Relaxed structures: AuAsTe4

Films of AuAsTe4 with (010) faces were cut to different thicknesses. Each has the bulk's composition, and bare surfaces. Indices refer to the conventional cell of the ordered crystal (C2/m). The in-plane lattice was held at the bulk's, and all atoms relaxed.

The (010) surface of AuAsTe4 (C2/m), 4.2 Å film, relaxed in r2SCAN:
12
Lattice="10.6256 0.0173 0 -0.0804 7.1941 0 0 0 15.0992" pbc="T T F"
As -0.04 3.597 6.195
Te 2.071 1.518 6.321
Te 8.474 5.693 6.321
Au 0 0 7.08
Te 6.613 1.386 7.135
Te 3.932 5.825 7.135
Te 9.285 2.237 7.964
Au 5.273 3.606 8.019
Te 1.26 4.975 7.964
Te 3.201 2.087 8.778
Te 7.344 5.124 8.778
As 5.313 0.009 8.904

The (010) surface of AuAsTe4 (C2/m), 4.2 Å film, relaxed in PBEsol:
12
Lattice="10.4753 -0.0012 0 -0.0917 7.108 0 0 0 15.0992" pbc="T T F"
As -0.046 3.554 6.118
Te 2.059 1.474 6.312
Te 8.324 5.633 6.312
Au 0 0 7.075
Te 6.504 1.321 7.157
Te 3.88 5.785 7.157
Te 9.163 2.231 7.942
Te 1.221 4.876 7.942
Au 5.192 3.553 8.024
Te 3.132 2.08 8.787
Te 7.251 5.027 8.787
As 5.238 -0.001 8.981

The (010) surface of AuAsTe4 (C2/m), 6.3 Å film, relaxed in r2SCAN:
18
Lattice="10.6256 0.0173 0 -0.0804 7.1941 0 0 0 17.1984" pbc="T T F"
Te 6.711 1.462 6.503
Te 3.834 5.749 6.503
Te 1.51 1.212 6.681
As -0.04 3.597 6.66
Te 9.035 5.999 6.681
Au 5.273 3.606 6.78
Au 0 0 8.599
As 5.313 0.009 8.599
Te 3.501 2.258 8.599
Te 8.917 2.49 8.599
Te 1.628 4.721 8.599
Te 7.044 4.953 8.599
Au 5.273 3.606 10.419
Te 1.51 1.212 10.517
As -0.04 3.597 10.539
Te 9.035 5.999 10.517
Te 6.711 1.462 10.695
Te 3.834 5.749 10.695

The (010) surface of AuAsTe4 (C2/m), 6.3 Å film, relaxed in PBEsol:
18
Lattice="10.4753 -0.0012 0 -0.0917 7.108 0 0 0 17.1984" pbc="T T F"
Te 6.636 1.402 6.518
Te 3.747 5.705 6.518
As -0.046 3.554 6.649
Te 1.495 1.177 6.68
Te 8.889 5.93 6.68
Au 5.192 3.553 6.789
Au 0 0 8.599
As 5.238 -0.001 8.599
Te 3.474 2.254 8.599
Te 8.796 2.424 8.599
Te 1.588 4.683 8.599
Te 6.91 4.852 8.599
Au 5.192 3.553 10.41
Te 1.495 1.177 10.519
As -0.046 3.554 10.549
Te 8.889 5.93 10.519
Te 6.636 1.402 10.68
Te 3.747 5.705 10.68

The (010) surface of AuAsTe4 (C2/m), 8.4 Å film, relaxed in r2SCAN:
24
Lattice="10.6256 0.0173 0 -0.0804 7.1941 0 0 0 19.2976" pbc="T T F"
Te 6.383 1.199 6.355
Te 4.162 6.013 6.355
Te 2.017 1.579 6.488
Te 8.528 5.632 6.488
Au 5.273 3.606 6.605
As -0.04 3.597 6.727
Au 0 0 8.226
Te 9.126 2.185 8.38
Te 1.419 5.027 8.38
As 5.313 0.009 8.568
Te 3.569 2.336 8.638
Te 6.976 4.875 8.638
Te 1.703 1.269 10.66
As -0.04 3.597 10.73
Te 8.842 5.942 10.66
Te 6.772 1.438 10.917
Te 3.773 5.773 10.917
Au 5.273 3.606 11.072
As 5.313 0.009 12.571
Au 0 0 12.693
Te 3.255 2.027 12.81
Te 7.29 5.185 12.81
Te 9.515 2.424 12.942
Te 1.03 4.787 12.942

The (010) surface of AuAsTe4 (C2/m), 8.4 Å film, relaxed in PBEsol:
24
Lattice="10.4753 -0.0012 0 -0.0917 7.108 0 0 0 19.2976" pbc="T T F"
Te 6.332 1.172 6.44
Te 4.052 5.935 6.44
Te 1.877 1.403 6.613
Te 8.506 5.704 6.613
Au 5.192 3.553 6.668
As -0.046 3.554 6.78
Au 0 0 8.293
Te 8.912 2.19 8.449
Te 1.472 4.917 8.449
As 5.238 -0.001 8.678
Te 3.561 2.35 8.707
Te 6.823 4.757 8.707
Te 1.631 1.203 10.591
As -0.046 3.554 10.619
Te 8.753 5.903 10.591
Te 6.755 1.362 10.849
Te 3.629 5.745 10.849
Au 5.192 3.553 11.004
As 5.238 -0.001 12.517
Au 0 0 12.63
Te 3.314 2.151 12.684
Te 7.069 4.956 12.684
Te 9.335 2.38 12.857
Te 1.048 4.727 12.857
